Relaxed structures: NaCdAs

Films of NaCdAs were cut with (001) or (010) faces. Each has the bulk's composition, and bare surfaces. The in-plane lattice was held at the bulk's, and all atoms relaxed.

NaCdAs (Pnma), relaxed in r2SCAN (our DFT code):
{"group": "Pnma", "cell": {"a": 7.546, "b": 4.464, "c": 8.069}, "sites": [["As", "4c", 0.2216, 0.75, 0.6086], ["Cd", "4c", 0.1506, 0.25, 0.4249], ["Na", "4c", 0.0178, 0.25, 0.8256]]}

NaCdAs (Pnma), relaxed in PBEsol (our DFT code):
{"group": "Pnma", "cell": {"a": 7.508, "b": 4.444, "c": 8.016}, "sites": [["As", "4c", 0.2198, 0.75, 0.6096], ["Cd", "4c", 0.1508, 0.25, 0.4255], ["Na", "4c", 0.0172, 0.25, 0.8258]]}

NaCdAs (Pnma), relaxed in WC (SIESTA):
{"group": "Pnma", "cell": {"a": 7.493, "b": 4.456, "c": 8.076}, "sites": [["As", "4c", 0.2214, 0.75, 0.6097], ["Cd", "4c", 0.1502, 0.25, 0.4261], ["Na", "4c", 0.0176, 0.25, 0.8256]]}

The (001) surface of NaCdAs (Pnma), 8.0 Å film, relaxed in r2SCAN (our DFT code):
12
Lattice="7.547 0 0 0 4.4649 0 0 0 19.8004" pbc="T T F"
Na 3.99 3.349 6.446
As 5.813 1.116 7.074
Cd 0.836 1.116 7.51
As 1.837 3.349 8.562
Cd 6.34 3.349 8.552
Na 3.824 1.116 9.206
Na 0.051 1.116 10.595
Cd 2.566 3.349 11.248
As 5.61 3.349 11.239
Cd 4.61 1.116 12.29
As 2.04 1.116 12.726
Na 0.217 3.349 13.354

The (001) surface of NaCdAs (Pnma), 8.0 Å film, relaxed in PBEsol (our DFT code):
12
Lattice="7.5076 0 0 0 4.4439 0 0 0 19.8004" pbc="T T F"
Na 3.936 3.333 6.474
As 5.793 1.111 7.065
Cd 0.839 1.111 7.525
Cd 6.323 3.333 8.541
As 1.806 3.333 8.597
Na 3.825 1.111 9.219
Na 0.071 1.111 10.581
As 5.56 3.333 11.203
Cd 2.57 3.333 11.259
Cd 4.593 1.111 12.276
As 2.039 1.111 12.736
Na 0.182 3.333 13.326

The (001) surface of NaCdAs (Pnma), 8.0 Å film, relaxed in WC (SIESTA):
12
Lattice="7.4935 0 0 0 4.4566 0 0 0 19.8004" pbc="T T F"
Na 3.898 3.342 6.473
As 5.77 1.114 7.019
Cd 0.852 1.114 7.487
Cd 6.315 3.342 8.514
As 1.803 3.342 8.606
Na 3.844 1.114 9.233
Na 0.097 1.114 10.567
As 5.549 3.342 11.194
Cd 2.568 3.342 11.287
Cd 4.598 1.114 12.313
As 2.023 1.114 12.781
Na 0.151 3.342 13.328

The (010) surface of NaCdAs (Pnma), 8.9 Å film, relaxed in r2SCAN (our DFT code):
24
Lattice="8.0679 0 0 0 7.547 0 0 0 19.667" pbc="T T F"
As 0.626 2.224 6.375
As 3.408 5.998 6.375
Na 6.575 0.153 6.604
Cd 2.923 1.016 6.63
Na 5.527 3.927 6.604
Cd 1.111 4.789 6.63
As 4.876 1.707 8.59
As 7.226 5.481 8.59
Cd 7.538 2.64 8.751
Cd 4.563 6.414 8.751
Na 2.653 3.585 8.931
Na 1.381 7.359 8.931
Na 6.687 0.188 10.736
Na 5.415 3.962 10.736
Cd 3.505 1.133 10.916
Cd 0.529 4.907 10.916
As 0.842 2.066 11.077
As 3.192 5.84 11.077
Cd 6.957 2.758 13.037
Cd 5.144 6.531 13.037
Na 2.541 3.62 13.063
Na 1.493 7.394 13.063
As 4.66 1.549 13.292
As 7.442 5.323 13.292

The (010) surface of NaCdAs (Pnma), 8.9 Å film, relaxed in PBEsol (our DFT code):
24
Lattice="8.0164 0 0 0 7.5076 0 0 0 19.667" pbc="T T F"
As 0.642 2.231 6.396
As 3.366 5.984 6.396
Na 6.553 0.151 6.607
Na 5.471 3.905 6.607
Cd 2.934 1.038 6.669
Cd 1.074 4.792 6.669
As 4.869 1.688 8.597
As 7.156 5.442 8.597
Cd 7.502 2.635 8.762
Cd 4.522 6.389 8.762
Na 2.646 3.571 8.925
Na 1.362 7.324 8.925
Na 6.654 0.183 10.742
Na 5.37 3.937 10.742
Cd 3.494 1.119 10.905
Cd 0.514 4.873 10.905
As 0.861 2.065 11.07
As 3.148 5.819 11.07
Cd 6.942 2.716 12.998
Cd 5.082 6.47 12.998
Na 2.545 3.603 13.06
Na 1.463 7.357 13.06
As 4.65 1.523 13.271
As 7.374 5.277 13.271

The (010) surface of NaCdAs (Pnma), 8.9 Å film, relaxed in WC (SIESTA):
24
Lattice="8.0746 0 0 0 7.4935 0 0 0 19.667" pbc="T T F"
As 0.637 2.227 6.35
As 3.401 5.973 6.35
Na 6.595 0.159 6.607
Na 5.516 3.906 6.607
Cd 2.961 1.059 6.676
Cd 1.076 4.806 6.676
As 4.904 1.698 8.6
As 7.207 5.444 8.6
Cd 7.574 2.629 8.741
Cd 4.538 6.376 8.741
Na 2.656 3.571 8.93
Na 1.381 7.318 8.93
Na 6.694 0.176 10.737
Na 5.418 3.922 10.737
Cd 3.537 1.117 10.926
Cd 0.5 4.864 10.926
As 0.867 2.049 11.067
As 3.17 5.796 11.067
Cd 6.998 2.688 12.991
Cd 5.114 6.434 12.991
Na 2.558 3.587 13.06
Na 1.479 7.334 13.06
As 4.674 1.52 13.317
As 7.438 5.267 13.317
